Crystal record: Ge3SnSeTe3 (P4/mmm)

Ge3SnSeTe3 was derived from Pb3SnSeTe3 (P4/mmm; itself made from Pb3SnTe4 by substitution) by replacing Pb by Ge.

Structure relaxed by r2SCAN in our DFT code. Relaxed separately: PBEsol (our DFT code), the machine-learned potential PET-OMAD-S and OFR2 (VASP).

Computing times, on virtual CPUs of a shared AMD EPYC server
Method | k-points | One run
r2SCAN (our DFT code) | 9×9×3 | 54 s on 1 CPU
PBEsol (our DFT code) | 9×9×3 | 36 s on 1 CPU
SCAN (VASP) | 9×9×3 | not given
OFR2 (VASP) | 9×9×3 | not given
HSEsol (our DFT code) | 9×9×3 | 36 s on 8 CPUs
HSE06 (our DFT code) | 9×9×3 | 35 s on 8 CPUs
PET-OMAD-S | n/a | under 1 s on 1 CPU
One run is the wall time to compute the 8-atom cell from scratch, at fixed geometry with those k-points, plus any analysis of its bands, orbitals and charges, which differs between methods.

A machine-learned potential finds that this structure, once disturbed, distorts and gains at least 40 meV per atom. OFR2 is an orbital-free form of r2SCAN, made for metals, which takes the density's Laplacian in place of the kinetic energy density.

Property | Method and value
Formation energy (eV/atom) | r2SCAN gives −0.042, PBEsol gives −0.122, PET-OMAD-S gives −0.132, OFR2 gives −0.076
Volume per atom (Å³) | r2SCAN gives 27.18, PBEsol gives 26.26, PET-OMAD-S gives 26.18, OFR2 gives 26.26
Bulk modulus (GPa) | PBEsol gives 54, PET-OMAD-S gives 51
Shear modulus (GPa) | PBEsol gives 38, PET-OMAD-S gives 25
Debye temperature from elasticity (K) | PBEsol gives 272, PET-OMAD-S gives 221
Highest TO phonon at Γ (cm⁻¹) | r2SCAN gives 139, PBEsol gives 142, PET-OMAD-S gives 139

It has no band gap in r2SCAN.

The polar vibrations of monochalcogenides of Ge, Sn or Pb are sensitive to the pseudopotential, the basis and, with a narrow gap or none, the k-mesh. Under one functional, two programs can differ on them by tens of cm⁻¹, and even on whether the cell is stable, so a difference between methods needn't come from the functional. At 0 K, r2SCAN finds it unstable, with imaginary vibration at the zone centre (down to 125i cm⁻¹).

The crystal is tetragonal (P4/mmm). Its primitive cell in fractional coordinates:
a, b, c = 4.257, 4.257, 11.997 Å; α, β, γ = 90°, 90°, 90°
Se 0.5 0.5 0.5
Sn 0 0 0
Te 0 0 0.2584
Te 0.5 0.5 0
Te 0 0 0.7416
Ge 0.5 0.5 0.7352
Ge 0 0 0.5
Ge 0.5 0.5 0.2648

Sn has 6 Te at 3.01 to 3.10 Å.